Relaxed structures: Mg2LaBiO6

The Mg and Bi atoms of Mg2LaBiO6 were arranged in different patterns on the sites that they share. All patterns used one cell of 20 atoms with 6 of these sites, and the atoms and the lattice relaxed.

Mg2LaBiO6 (R3), R3 order with 100% unlike pairs, relaxed in HSE06 (VASP):
{"group": "R3", "cell": {"a": 5.481, "c": 14.505}, "sites": [["Bi", "3a", 0, 0, 0.0013], ["La", "3a", 0, 0, 0.4761], ["Mg", "3a", 0, 0, 0.2086], ["Mg", "3a", 0, 0, 0.7017], ["O", "9b", 0.0219, 0.3448, 0.2761], ["O", "9b", 0.0871, 0.7288, 0.7691]]}

Mg2LaBiO6 (R3), R3 order with 100% unlike pairs, relaxed in PBEsol (VASP):
{"group": "R3", "cell": {"a": 5.492, "c": 14.415}, "sites": [["Bi", "3a", 0, 0, 0], ["La", "3a", 0, 0, 0.4742], ["Mg", "3a", 0, 0, 0.2081], ["Mg", "3a", 0, 0, 0.7016], ["O", "9b", 0.0298, 0.3466, 0.2759], ["O", "9b", 0.0878, 0.7314, 0.7705]]}

Mg2LaBiO6 (R3), R3 order with 100% unlike pairs, relaxed in r2SCAN (VASP):
{"group": "R3", "cell": {"a": 5.494, "c": 14.421}, "sites": [["Bi", "3a", 0, 0, 0], ["La", "3a", 0, 0, 0.5272], ["Mg", "3a", 0, 0, 0.2986], ["Mg", "3a", 0, 0, 0.7922], ["O", "9b", 0.0103, 0.3615, 0.0566], ["O", "9b", 0.0227, 0.5993, 0.563]]}

Mg2LaBiO6 (R3), R3 order with 62% unlike pairs, relaxed in HSE06 (VASP):
{"group": "R3", "cell": {"a": 5.505, "c": 29.274}, "sites": [["Bi", "3a", 0, 0, 0.1001], ["Bi", "3a", 0, 0, 0.5044], ["La", "3a", 0, 0, 0.25], ["La", "3a", 0, 0, 0.7066], ["Mg", "3a", 0, 0, 0.3522], ["Mg", "3a", 0, 0, 0.6045], ["Mg", "3a", 0, 0, 0.8504], ["Mg", "3a", 0, 0, 0.9943], ["O", "9b", 0.0004, 0.6511, 0.4729], ["O", "9b", 0.0209, 0.4247, 0.7211], ["O", "9b", 0.0215, 0.4157, 0.2176], ["O", "9b", 0.0363, 0.7009, 0.3088]]}

Mg2LaBiO6 (R3), R3 order with 62% unlike pairs, relaxed in PBEsol (VASP):
{"group": "R3", "cell": {"a": 5.517, "c": 29.192}, "sites": [["Bi", "3a", 0, 0, 0.4959], ["Bi", "3a", 0, 0, 0.8998], ["La", "3a", 0, 0, 0.2925], ["La", "3a", 0, 0, 0.7499], ["Mg", "3a", 0, 0, 0.0055], ["Mg", "3a", 0, 0, 0.1491], ["Mg", "3a", 0, 0, 0.3954], ["Mg", "3a", 0, 0, 0.648], ["O", "9b", 0.0015, 0.6301, 0.0245], ["O", "9b", 0.0256, 0.6812, 0.861], ["O", "9b", 0.0813, 0.3535, 0.1149], ["O", "9b", 0.0915, 0.3538, 0.6132]]}

Mg2LaBiO6 (R3), R3 order with 62% unlike pairs, relaxed in r2SCAN (VASP):
{"group": "R3", "cell": {"a": 5.518, "c": 29.227}, "sites": [["Bi", "3a", 0, 0, 0.1], ["Bi", "3a", 0, 0, 0.5042], ["La", "3a", 0, 0, 0.2495], ["La", "3a", 0, 0, 0.7079], ["Mg", "3a", 0, 0, 0.3516], ["Mg", "3a", 0, 0, 0.6048], ["Mg", "3a", 0, 0, 0.8507], ["Mg", "3a", 0, 0, 0.9941], ["O", "9b", 0.0077, 0.6501, 0.4727], ["O", "9b", 0.0192, 0.4265, 0.7204], ["O", "9b", 0.0197, 0.4179, 0.2182], ["O", "9b", 0.0367, 0.7014, 0.3088]]}

Mg2LaBiO6 (R3), R3 order with 50% unlike pairs, relaxed in HSE06 (VASP):
{"group": "R3", "cell": {"a": 5.515, "c": 29.019}, "sites": [["Bi", "3a", 0, 0, 0.1013], ["Bi", "3a", 0, 0, 0.8487], ["La", "3a", 0, 0, 0.2518], ["La", "3a", 0, 0, 0.7073], ["Mg", "3a", 0, 0, 0.354], ["Mg", "3a", 0, 0, 0.5027], ["Mg", "3a", 0, 0, 0.6029], ["Mg", "3a", 0, 0, 0.9957], ["O", "9b", 0.0089, 0.6499, 0.4724], ["O", "9b", 0.0218, 0.4141, 0.2173], ["O", "9b", 0.0228, 0.4269, 0.7212], ["O", "9b", 0.0377, 0.701, 0.3086]]}

Mg2LaBiO6 (R3), R3 order with 50% unlike pairs, relaxed in PBEsol (VASP):
{"group": "R3", "cell": {"a": 5.531, "c": 28.968}, "sites": [["Bi", "3a", 0, 0, 0.1506], ["Bi", "3a", 0, 0, 0.8983], ["La", "3a", 0, 0, 0.2915], ["La", "3a", 0, 0, 0.7474], ["Mg", "3a", 0, 0, 0.0038], ["Mg", "3a", 0, 0, 0.3966], ["Mg", "3a", 0, 0, 0.4977], ["Mg", "3a", 0, 0, 0.6458], ["O", "9b", 0.0031, 0.6304, 0.0243], ["O", "9b", 0.0227, 0.6729, 0.8621], ["O", "9b", 0.079, 0.3602, 0.1156], ["O", "9b", 0.0933, 0.3564, 0.6129]]}

Mg2LaBiO6 (R3), R3 order with 50% unlike pairs, relaxed in r2SCAN (VASP):
{"group": "R3", "cell": {"a": 5.53, "c": 29.028}, "sites": [["Bi", "3a", 0, 0, 0.1014], ["Bi", "3a", 0, 0, 0.8492], ["La", "3a", 0, 0, 0.2518], ["La", "3a", 0, 0, 0.7085], ["Mg", "3a", 0, 0, 0.3536], ["Mg", "3a", 0, 0, 0.5028], ["Mg", "3a", 0, 0, 0.6034], ["Mg", "3a", 0, 0, 0.9959], ["O", "9b", 0.0102, 0.6894, 0.8052], ["O", "9b", 0.0219, 0.4285, 0.7205], ["O", "9b", 0.0257, 0.4164, 0.2177], ["O", "9b", 0.0378, 0.7011, 0.3088]]}

Mg2LaBiO6 (R3), R3 order with 25% unlike pairs, relaxed in HSE06 (VASP):
{"group": "R3", "cell": {"a": 5.54, "c": 14.153}, "sites": [["Bi", "3a", 0, 0, 0.207], ["La", "3a", 0, 0, 0.4634], ["Mg", "3a", 0, 0, 0.7016], ["Mg", "3a", 0, 0, 0.997], ["O", "9b", 0.0345, 0.3403, 0.2792], ["O", "9b", 0.0892, 0.7307, 0.7721]]}

Mg2LaBiO6 (R3), R3 order with 25% unlike pairs, relaxed in PBEsol (VASP):
{"group": "R3", "cell": {"a": 5.55, "c": 14.155}, "sites": [["Bi", "3a", 0, 0, 0.2078], ["La", "3a", 0, 0, 0.465], ["Mg", "3a", 0, 0, 0.7022], ["Mg", "3a", 0, 0, 0.9969], ["O", "9b", 0.0357, 0.3465, 0.2792], ["O", "9b", 0.0868, 0.7291, 0.7712]]}

Mg2LaBiO6 (R3), R3 order with 25% unlike pairs, relaxed in r2SCAN (VASP):
{"group": "R3", "cell": {"a": 5.548, "c": 14.187}, "sites": [["Bi", "3a", 0, 0, 0.7925], ["La", "3a", 0, 0, 0.5377], ["Mg", "3a", 0, 0, 0.0026], ["Mg", "3a", 0, 0, 0.2988], ["O", "9b", 0.0094, 0.3673, 0.0532], ["O", "9b", 0.0236, 0.6008, 0.5619]]}
